FeCo3Pt2 (P2/m)

This crystal was built from FeCo3Ni2 (P2/m; itself made from Co by substitution) by replacing Ni by Pt.

Method
The geometry is from PBEsol (our DFT code, 420 eV cutoff) under symmetry constraints. Values from the hybrid HISS (our DFT code), the machine-learned potential PET-OMat-S and r2SCAN (our DFT code) follow a separate relaxation.

Computing times, on virtual CPUs of a shared AMD EPYC server
Method | k-points | One run
PBEsol (our DFT code) | 9×15×6 | 2.4 min on 1 CPU
r2SCAN (our DFT code) | 9×15×6 | 55 s on 2 CPUs
mTASK (VASP) | 9×15×6 | not given
HISS (our DFT code) | 7×12×5 | 82 s on 8 CPUs
PET-OMat-S | n/a | under 1 s on 1 CPU
PBEsol+DMFT (w2dynamics) | 14×8×6 | not given
One run is the wall time to compute the 6-atom cell from scratch, at fixed geometry with those k-points, plus any analysis of its bands, orbitals and charges, which differs between methods. DMFT's k-points and times are for primitive cells, which can have fewer atoms, and one run covers its bands and all the iterations of its loop.

HISS tends to make a metal's bands too wide and its moments too large, so a GGA is often nearer to measurement. HISS is a doubly range-separated hybrid on PBE, with exact exchange only at middle range. The density of states is a broadened average over interpolated bands, and can be 20% or more from the value at the Fermi level itself. The spins were started parallel, and another order may lie lower.

Structure
Monoclinic, P2/m (No. 10), with a = 4.452 Å, b = 2.632 Å, c = 6.308 Å, β = 92.0°
Fe 1a (0, 0, 0)
Co 2n (0.179, 1/2, 0.314), 1e (1/2, 1/2, 0)
Pt 2m (0.317, 0, 0.669)

Stability
At 0 K, PBEsol finds no imaginary vibration at the zone centre.

Properties
Property | PBEsol | HISS | PET-OMat-S | r2SCAN
Formation energy (eV/atom) | −0.043 | n/a | −0.071 | −0.134
Spin moment per atom (μB) | 1.42 | 1.86 | n/a | 1.61
Volume per atom (Å³) | 12.31 | n/a | 12.78 | 12.74
Bulk modulus (GPa) | 235 | n/a | 127 | n/a
Density of states at E_F (states/eV per atom) | 1.10 | 0.22 | n/a | 0.73
Shear modulus (GPa) | 103 | n/a | 87 | n/a
Debye temperature from elasticity (K) | 392 | n/a | 357 | n/a
Highest phonon at Γ (cm⁻¹) | 283 | n/a | 263 | 295

It has no band gap in PBEsol, and the states at the Fermi level are mainly Co d. It has none in HISS either. The force field EAM disagrees on the shear modulus, giving 50 GPa. The hybrid HSE06 in our DFT code has no result, as it relaxes the parent to another structure. Dynamical mean-field theory (PBEsol+DMFT in w2dynamics; U = 7.3 eV and J = 0.88 eV on Co d; U = 6.6 eV and J = 0.82 eV on Fe d) describes the paramagnet at 600 K. Such results depend on U and J. The paramagnet is a metal whose carriers scatter off the localised d electrons of Fe, so no mass enhancement is given. It has unscreened d moments of up to 2.4 μB.